Relaxed structures: Ca3Ag3P2As

One point defect at a time was put into Ca3Ag3P2As: Ca vacancy; Ag vacancy. The perfect cell has 27 atoms. Its lattice was held, and the atoms relaxed.

Ca3Ag3P2As (P31m), relaxed in PBEsol (GPAW):
{"group": "P31m", "cell": {"a": 6.986, "c": 4.193}, "sites": [["Ag", "3c", 0, 0.7425, 0.9999], ["As", "1a", 0, 0, 0.5], ["Ca", "3c", 0, 0.4172, 0.5001], ["P", "2b", "1/3", "2/3", 0.0001]]}

A neutral Ca vacancy in Ca3Ag3P2As (P31m), 27-atom cell, relaxed in PBEsol (GPAW):
26
Lattice="6.9857 0 -4.1929 -3.4929 -6.0498 -4.1929 -3.4929 6.0498 -4.1929" pbc="T T T"
Ca 1.517 -2.491 -10.474
Ca -2.974 0 -10.481
As -0.016 0 -10.47
Ca 1.517 2.491 -10.474
Ag 2.608 -4.504 -8.368
Ag -0.932 -1.533 -8.393
Ag 1.902 0 -8.45
Ag -0.932 1.533 -8.393
Ag 2.608 4.504 -8.368
P 3.495 -2.046 -8.329
Ag -5.052 0 -8.273
P 3.495 2.046 -8.329
Ca -2.055 -3.415 -6.293
Ca 1.454 -2.521 -6.3
As -0.084 0 -6.325
Ca 4.063 0 -6.286
Ca 1.454 2.521 -6.3
Ca -2.055 3.415 -6.293
P -0.019 -3.987 -4.249
P 3.488 -2.018 -4.199
Ag -0.93 -1.502 -4.202
Ag 1.755 0 -4.225
Ag -0.93 1.502 -4.202
P 3.488 2.018 -4.199
P -0.019 3.987 -4.249
As 0.041 0 -2.076

A neutral Ag vacancy in Ca3Ag3P2As (P31m), 27-atom cell, relaxed in PBEsol (GPAW):
26
Lattice="6.9857 0 -4.1929 -3.4929 -6.0498 -4.1929 -3.4929 6.0498 -4.1929" pbc="T T T"
Ca 1.466 -2.52 -10.52
As -0.023 0 -10.496
Ca 1.466 2.52 -10.52
Ca -3.005 0 -10.349
Ag 2.571 -4.513 -8.381
Ag -0.893 -1.571 -8.401
Ag 1.799 0 -8.419
Ag -0.893 1.571 -8.401
Ag 2.571 4.513 -8.381
Ca -3 0 -6.414
Ca -2.016 -3.531 -6.254
Ca 1.467 -2.522 -6.289
As -0.017 0 -6.323
Ca 4.071 0 -6.295
Ca 1.467 2.522 -6.289
Ca -2.016 3.531 -6.254
P 0.042 -3.941 -4.184
P -3.495 -2.015 -4.209
P 3.507 -2.005 -4.189
Ag -0.887 -1.498 -4.174
Ag 1.811 0 -4.175
Ag -0.887 1.498 -4.174
P -3.495 2.015 -4.209
P 3.507 2.005 -4.189
P 0.042 3.941 -4.184
As 0.027 0 -2.046
